Relaxed structures: Al2PSb

Films of Al2PSb with (11-20) faces were cut to different thicknesses. Each has the bulk's composition, and bare surfaces. Indices refer to the conventional cell of the ordered crystal (R3m). The in-plane lattice was held at the bulk's, and all atoms relaxed.

The (11-20) surface of Al2PSb (R3m), 4.1 Å film, relaxed in PBEsol (VASP):
8
Lattice="7.1516 0.0001 0 -2.3572 6.7093 0 0 0 15.0529" pbc="T T F"
Sb 3.79 2.369 6.032
P -0.963 5.733 6.523
Al 3.31 0.093 7.316
Al 5.829 3.547 7.28
Al 2.132 3.448 7.737
Al 7.008 0.192 7.773
P 0.216 2.378 8.53
Sb 2.611 5.724 9.021

The (11-20) surface of Al2PSb (R3m), 6.2 Å film, relaxed in PBEsol (VASP):
12
Lattice="7.1516 0.0001 0 -2.3572 6.7093 0 0 0 17.1058" pbc="T T F"
Sb 3.561 2.59 6.09
P -1.153 5.833 6.462
Al 3.27 0.096 6.878
Al 5.871 3.557 7.026
P 0.168 2.383 8.553
Al 2.497 3.055 8.553
Sb 2.629 5.717 8.553
Al -2.002 6.627 8.553
Al 5.871 3.557 10.08
Al 3.27 0.096 10.228
P -1.153 5.833 10.644
Sb 3.561 2.59 11.016

The (11-20) surface of Al2PSb (R3m), 8.2 Å film, relaxed in PBEsol (VASP):
16
Lattice="7.1516 0.0001 0 -2.3572 6.7093 0 0 0 19.1587" pbc="T T F"
Sb 3.583 2.564 5.933
P -1.162 5.842 6.579
Al 3.25 0.166 6.992
Al 5.764 3.559 7.142
Al 2.391 3.163 8.257
P 0.132 2.431 8.569
Al -2.084 6.695 8.571
Sb 2.549 5.771 8.691
Sb 3.728 2.417 10.468
Al -0.905 3.341 10.588
P -1.047 5.786 10.59
Al 1.213 6.518 10.902
Al 6.943 0.205 12.016
Al 2.071 3.521 12.167
P 0.016 2.487 12.58
Sb 2.404 5.919 13.226

The (11-20) surface of Al2PSb (R3m), 10.3 Å film, relaxed in PBEsol (VASP):
20
Lattice="7.1516 0.0001 0 -2.3572 6.7093 0 0 0 21.2116" pbc="T T F"
Sb 3.539 2.623 5.998
P -1.205 5.846 6.582
Al 3.209 0.175 6.892
Al 5.754 3.573 7.174
Al 2.386 3.178 8.361
Sb 2.55 5.792 8.504
P 0.12 2.431 8.623
Al -2.105 6.694 8.595
Sb 3.669 2.484 10.606
Al -0.919 3.357 10.606
P -1.096 5.808 10.606
Al 1.155 6.563 10.606
P 0.12 2.431 12.589
Al -2.105 6.694 12.617
Sb 2.55 5.792 12.708
Al 2.386 3.178 12.85
Al 5.754 3.573 14.037
Al 3.209 0.175 14.32
P -1.205 5.846 14.629
Sb 3.539 2.623 15.213
